Relaxed structures: Si2CGe

Biaxial strain was applied to Si2CGe in the (001) plane. Positive strain is tensile. Indices refer to the conventional cell of the ordered crystal (Cm). The atoms and the rest of the lattice relaxed, so that the only stress is the imposed one.

Si2CGe (Cm), relaxed in PBEsol (GPAW):
{"group": "Cm", "cell": {"a": 12.929, "b": 3.442, "c": 8.473, "beta": 106.53}, "sites": [["C", "2a", 0.2706, 0.5, 0.8817], ["C", "2a", 0.3247, 0.5, 0.5399], ["C", "2a", 0.4786, 0, 0.8435], ["Ge", "2a", 0.0995, 0, 0.58], ["Ge", "2a", 0.163, 0, 0.1722], ["Ge", "2a", 0.4198, 0, 0.2311], ["Si", "2a", 0.0428, 0.5, 0.0785], ["Si", "2a", 0.1139, 0.5, 0.7654], ["Si", "2a", 0.2472, 0, 0.471], ["Si", "2a", 0.2748, 0, 0.9958], ["Si", "2a", 0.3899, 0.5, 0.7767], ["Si", "2a", 0.4252, 0.5, 0.4143]]}

Si2CGe (Cm), -2% biaxial strain in the (001) plane, relaxed in PBEsol (GPAW):
{"group": "Cm", "cell": {"a": 12.671, "b": 3.373, "c": 8.589, "beta": 106.25}, "sites": [["C", "2a", 0.2713, 0.5, 0.8813], ["C", "2a", 0.3254, 0.5, 0.5413], ["C", "2a", 0.479, 0, 0.8437], ["Ge", "2a", 0.0994, 0, 0.5808], ["Ge", "2a", 0.164, 0, 0.175], ["Ge", "2a", 0.4192, 0, 0.2304], ["Si", "2a", 0.0413, 0.5, 0.0753], ["Si", "2a", 0.1141, 0.5, 0.7668], ["Si", "2a", 0.2467, 0, 0.4707], ["Si", "2a", 0.2736, 0, 0.9953], ["Si", "2a", 0.3903, 0.5, 0.7755], ["Si", "2a", 0.4255, 0.5, 0.4139]]}

Si2CGe (Cm), -1% biaxial strain in the (001) plane, relaxed in PBEsol (GPAW):
{"group": "Cm", "cell": {"a": 12.8, "b": 3.407, "c": 8.529, "beta": 106.42}, "sites": [["C", "2a", 0.271, 0.5, 0.8814], ["C", "2a", 0.325, 0.5, 0.5406], ["C", "2a", 0.4788, 0, 0.8437], ["Ge", "2a", 0.0995, 0, 0.5804], ["Ge", "2a", 0.1636, 0, 0.1735], ["Ge", "2a", 0.4195, 0, 0.2307], ["Si", "2a", 0.0422, 0.5, 0.0771], ["Si", "2a", 0.114, 0.5, 0.7661], ["Si", "2a", 0.2469, 0, 0.4709], ["Si", "2a", 0.2742, 0, 0.9955], ["Si", "2a", 0.3901, 0.5, 0.7762], ["Si", "2a", 0.4253, 0.5, 0.4141]]}

Si2CGe (Cm), +1% biaxial strain in the (001) plane, relaxed in PBEsol (GPAW):
{"group": "Cm", "cell": {"a": 13.058, "b": 3.476, "c": 8.421, "beta": 106.62}, "sites": [["C", "2a", 0.2704, 0.5, 0.882], ["C", "2a", 0.3244, 0.5, 0.539], ["C", "2a", 0.4783, 0, 0.8433], ["Ge", "2a", 0.0996, 0, 0.58], ["Ge", "2a", 0.1623, 0, 0.1708], ["Ge", "2a", 0.4201, 0, 0.2316], ["Si", "2a", 0.0433, 0.5, 0.0796], ["Si", "2a", 0.1141, 0.5, 0.7649], ["Si", "2a", 0.2473, 0, 0.4709], ["Si", "2a", 0.2753, 0, 0.9963], ["Si", "2a", 0.3896, 0.5, 0.777], ["Si", "2a", 0.4253, 0.5, 0.4144]]}

Si2CGe (Cm), +2% biaxial strain in the (001) plane, relaxed in PBEsol (GPAW):
{"group": "Cm", "cell": {"a": 13.188, "b": 3.51, "c": 8.375, "beta": 106.72}, "sites": [["C", "2a", 0.2703, 0.5, 0.8823], ["C", "2a", 0.3243, 0.5, 0.5382], ["C", "2a", 0.478, 0, 0.843], ["Ge", "2a", 0.0997, 0, 0.5803], ["Ge", "2a", 0.1616, 0, 0.1694], ["Ge", "2a", 0.4205, 0, 0.2321], ["Si", "2a", 0.0437, 0.5, 0.0806], ["Si", "2a", 0.1143, 0.5, 0.7647], ["Si", "2a", 0.2472, 0, 0.4708], ["Si", "2a", 0.2757, 0, 0.9968], ["Si", "2a", 0.3893, 0.5, 0.7772], ["Si", "2a", 0.4253, 0.5, 0.4145]]}

Si2CGe (Cm), +2% biaxial strain in the (001) plane, other dimensions held, relaxed in PBEsol (GPAW):
{"group": "Cm", "cell": {"a": 13.188, "b": 3.51, "c": 8.487, "beta": 106.84}, "sites": [["C", "2a", 0.2703, 0.5, 0.8825], ["C", "2a", 0.3246, 0.5, 0.5384], ["C", "2a", 0.4783, 0, 0.8436], ["Ge", "2a", 0.0997, 0, 0.581], ["Ge", "2a", 0.1616, 0, 0.1693], ["Ge", "2a", 0.4208, 0, 0.2323], ["Si", "2a", 0.0433, 0.5, 0.0796], ["Si", "2a", 0.1143, 0.5, 0.7644], ["Si", "2a", 0.2468, 0, 0.4704], ["Si", "2a", 0.2758, 0, 0.9975], ["Si", "2a", 0.3892, 0.5, 0.7766], ["Si", "2a", 0.4254, 0.5, 0.4144]]}
